Orthorhombic RbKAuBr4 from first principles

This crystal was built from K2AuBr4 (P4/mmm) by replacing 50% of the K by Rb in an ordered pattern.

How was it computed?
VASP relaxed the cell in r2SCAN, with PBE PAW potentials (K_sv, Br, Rb_sv, Au), a 450 eV cutoff, Gaussian smearing of 0.1 eV. A copy was also relaxed with PBEsol (GPAW) and the machine-learned potential PET-OMAD-S.

Computing times, on virtual CPUs of a shared Intel Xeon server
Method | k-points | One run
r2SCAN (VASP) | 5×5×8 | not given
r2SCAN (GPAW) | 5×5×8 | 3.9 min on 8 CPUs
PBEsol (GPAW) | 5×5×8 | 4.3 min on 2 CPUs
rSCAN (VASP) | 5×5×8 | not given
PET-OMAD-S | n/a | under 1 s on 1 CPU
One run is the wall time to compute the 7-atom cell from scratch, at fixed geometry with those k-points, plus any analysis of its bands, orbitals and charges, which differs between methods.

The formation energy's elemental references include the Br2 molecule. The density of states is a broadened average over interpolated bands, and can be 20% or more from the value at the Fermi level itself.

Where are the atoms?
data_RbKAuBr4
_symmetry_space_group_name_H-M 'Pmmm'
_symmetry_Int_Tables_number 47
_cell_length_a 4.385
_cell_length_b 7.459
_cell_length_c 7.71
_cell_angle_alpha 90
_cell_angle_beta 90
_cell_angle_gamma 90
loop_
_atom_site_label
_atom_site_fract_x
_atom_site_fract_y
_atom_site_fract_z
Rb1 0.5 0 0.5
K1 0.5 0.5 0
Br1 0 0.2467 0.2345
Au1 0 0 0

What is known of its stability?
At 0 K, PBEsol finds no imaginary vibration at the zone centre.

What does the calculation predict?
Property | Method and value
Formation energy (eV/atom) | r2SCAN gives −1.337, PBEsol gives −1.196, PET-OMAD-S gives −1.167
Volume per atom (Å³) | r2SCAN gives 36.03, PBEsol gives 34.86, PET-OMAD-S gives 34.54
Bulk modulus (GPa) | r2SCAN gives 12, PBEsol gives 12, PET-OMAD-S gives 12
Density of states within 0.4 eV of E_F (states/eV per atom) | r2SCAN gives 0.31, PBEsol gives 0.29

It has no band gap in r2SCAN, and the states at the Fermi level are mainly Br p and Au d. The hybrid HSE06 in the program VASP has no result, as it failed a test of convergence. The hybrid MN12-SX in the program VASP has no result, as it failed a test of convergence.